Relaxed structures: Ta2NbC3

One point defect at a time was put into Ta2NbC3: C vacancy (next to 3 Nb and 3 Ta); C vacancy (next to 6 Ta); C interstitial. The perfect cell has 24 atoms. Its lattice was held, and the atoms relaxed.

A neutral C vacancy (next to 3 Nb and 3 Ta) in Ta2NbC3 (P-3m1), 24-atom cell, relaxed in r2SCAN (VASP):
{"group": "P3m1", "cell": {"a": 6.323, "c": 7.752}, "sites": [["C", "1b", "1/3", "2/3", 0.5046], ["C", "1c", "2/3", "1/3", 0.1641], ["C", "3d", 0.0002, 0.5001, 0.8305], ["C", "3d", 0.1665, 0.3329, 0.1692], ["C", "3d", 0.3328, 0.1664, 0.4999], ["Nb", "1b", "1/3", "2/3", 0.9979], ["Nb", "3d", 0.3398, 0.1699, 0.0019], ["Ta", "1a", 0, 0, 0.3298], ["Ta", "1c", "2/3", "1/3", 0.6713], ["Ta", "3d", 0.0001, 0.5001, 0.3329], ["Ta", "3d", 0.1693, 0.3387, 0.6657]]}

A neutral C interstitial in Ta2NbC3 (P-3m1), 24-atom cell, relaxed in r2SCAN (VASP):
25
Lattice="6.3234 0 0 -3.1617 5.4763 0 0 0 7.7516" pbc="T T T"
Nb -1.317 2.608 0.06
C 0.394 1.62 0.829
C 1.55 0.952 1.282
C 3.243 3.626 1.28
C 4.642 0.84 1.363
C 0.032 3.807 1.363
Ta 3.209 1.847 2.569
Ta -1.557 4.545 2.569
Ta 1.576 4.588 2.567
Ta -0.046 1.874 2.805
C 0.031 0.001 3.874
C 3.172 0.016 3.865
C 1.614 2.744 3.874
C 4.718 2.774 3.906
Ta 3.182 3.661 5.103
Ta 1.589 0.93 5.153
Ta 4.729 0.922 5.167
Ta 0.004 3.69 5.167
C 0.048 1.819 6.272
C 3.249 1.843 6.447
C -1.533 4.512 6.447
C 1.589 4.581 6.363
Nb 1.729 2.849 7.627
Nb 3.159 5.325 7.627
Nb 3.199 0 7.718

A neutral C interstitial in Ta2NbC3 (P-3m1), 24-atom cell, relaxed in PBEsol (VASP):
25
Lattice="6.2849 0 0 -3.1424 5.4429 0 0 0 7.7037" pbc="T T T"
Nb -1.359 2.621 0.041
C 0.35 1.634 0.814
C 4.641 0.838 1.345
C 1.517 0.96 1.265
C 3.221 3.605 1.268
C 0.042 3.759 1.345
Ta 1.585 4.549 2.549
Ta 3.188 1.828 2.553
Ta -1.541 4.522 2.553
Ta -0.041 1.859 2.794
C 3.159 0.012 3.837
C 1.611 2.726 3.855
C 4.691 2.756 3.884
C -3.107 5.439 3.855
Ta 1.592 0.917 5.129
Ta 4.709 0.912 5.133
Ta 3.168 3.636 5.08
Ta 0.012 3.663 5.133
C 0.053 1.806 6.254
C 1.578 4.554 6.33
C 3.228 1.829 6.409
C -1.522 4.487 6.409
Nb 1.716 2.832 7.579
Nb 3.138 5.295 7.579
Nb 3.176 0.002 7.682
